Relaxed structures: Ti2TaZn6

One point defect at a time was put into Ti2TaZn6: Ti vacancy; Ta-on-Zn antisite. The perfect cell has 27 atoms. Its lattice was held, and the atoms relaxed.

A neutral Ti vacancy in Ti2TaZn6 (P6/mmm), 27-atom cell, relaxed in r2SCAN:
{"group": "P-6m2", "cell": {"a": 7.302, "c": 8.732}, "sites": [["Ta", "1a", 0, 0, 0], ["Ta", "2g", 0, 0, 0.3286], ["Ti", "1e", "2/3", "1/3", 0], ["Ti", "2h", "1/3", "2/3", 0.3421], ["Ti", "2i", "2/3", "1/3", 0.3265], ["Zn", "6m", 0.3339, 0.001, 0.5], ["Zn", "12o", 0.0017, 0.3359, 0.1651]]}

A neutral Ti vacancy in Ti2TaZn6 (P6/mmm), 27-atom cell, relaxed in PBEsol:
{"group": "P-6m2", "cell": {"a": 7.271, "c": 8.659}, "sites": [["Ta", "1a", 0, 0, 0], ["Ta", "2g", 0, 0, 0.3289], ["Ti", "1e", "2/3", "1/3", 0], ["Ti", "2h", "1/3", "2/3", 0.3427], ["Ti", "2i", "2/3", "1/3", 0.3264], ["Zn", "6m", 0.3341, 0.001, 0.5], ["Zn", "12o", 0.0016, 0.3359, 0.1651]]}

A neutral Ti vacancy in Ti2TaZn6 (P6/mmm), 27-atom cell, relaxed in r2SCAN+SOC:
{"group": "P-6m2", "cell": {"a": 7.303, "c": 8.725}, "sites": [["Ta", "1a", 0, 0, 0], ["Ta", "2g", 0, 0, 0.3286], ["Ti", "1e", "2/3", "1/3", 0], ["Ti", "2h", "1/3", "2/3", 0.342], ["Ti", "2i", "2/3", "1/3", 0.3265], ["Zn", "6m", 0.3339, 0.0009, 0.5], ["Zn", "12o", 0.0017, 0.3359, 0.1652]]}

A neutral Ta-on-Zn antisite in Ti2TaZn6 (P6/mmm), 27-atom cell, relaxed in r2SCAN:
{"group": "Amm2", "cell": {"a": 8.732, "b": 12.647, "c": 7.302}, "sites": [["Ta", "2a", 0, 0, 0.9967], ["Ta", "2b", 0.5, 0, 0.3301], ["Ta", "4c", 0.3327, 0, 0.0106], ["Ti", "4d", 0, 0.168, 0.503], ["Ti", "8f", 0.3349, 0.1618, 0.4941], ["Zn", "2b", 0.5, 0, 0.6819], ["Zn", "4c", 0.1568, 0, 0.3357], ["Zn", "4c", 0.164, 0, 0.6674], ["Zn", "4e", 0.5, 0.1662, 0.8328], ["Zn", "4e", 0.5, 0.1768, 0.1576], ["Zn", "8f", 0.1603, 0.1676, 0.1672], ["Zn", "8f", 0.1746, 0.1673, 0.8331]]}

A neutral Ta-on-Zn antisite in Ti2TaZn6 (P6/mmm), 27-atom cell, relaxed in PBEsol:
{"group": "Amm2", "cell": {"a": 8.659, "b": 12.593, "c": 7.271}, "sites": [["Ta", "2a", 0, 0, 0.3321], ["Ta", "2b", 0.5, 0, 0.9961], ["Ta", "4c", 0.1673, 0, 0.0112], ["Ti", "4e", 0.5, 0.1682, 0.5029], ["Ti", "8f", 0.1652, 0.1614, 0.4937], ["Zn", "2a", 0, 0, 0.6832], ["Zn", "4c", 0.3365, 0, 0.6673], ["Zn", "4c", 0.3441, 0, 0.3354], ["Zn", "4d", 0, 0.1664, 0.8329], ["Zn", "4d", 0, 0.1767, 0.1576], ["Zn", "8f", 0.3247, 0.1673, 0.833], ["Zn", "8f", 0.3403, 0.1678, 0.1669]]}

A neutral Ta-on-Zn antisite in Ti2TaZn6 (P6/mmm), 27-atom cell, relaxed in r2SCAN+SOC:
{"group": "Amm2", "cell": {"a": 8.725, "b": 12.649, "c": 7.303}, "sites": [["Ta", "2a", 0, 0, 0.3309], ["Ta", "2b", 0.5, 0, 0.9968], ["Ta", "4c", 0.1671, 0, 0.0104], ["Ti", "4e", 0.5, 0.168, 0.5029], ["Ti", "8f", 0.1651, 0.1619, 0.494], ["Zn", "2a", 0, 0, 0.6821], ["Zn", "4c", 0.336, 0, 0.6675], ["Zn", "4c", 0.3433, 0, 0.3357], ["Zn", "4d", 0, 0.1663, 0.8327], ["Zn", "4d", 0, 0.1766, 0.1576], ["Zn", "8f", 0.3254, 0.1672, 0.833], ["Zn", "8f", 0.3397, 0.1676, 0.1672]]}
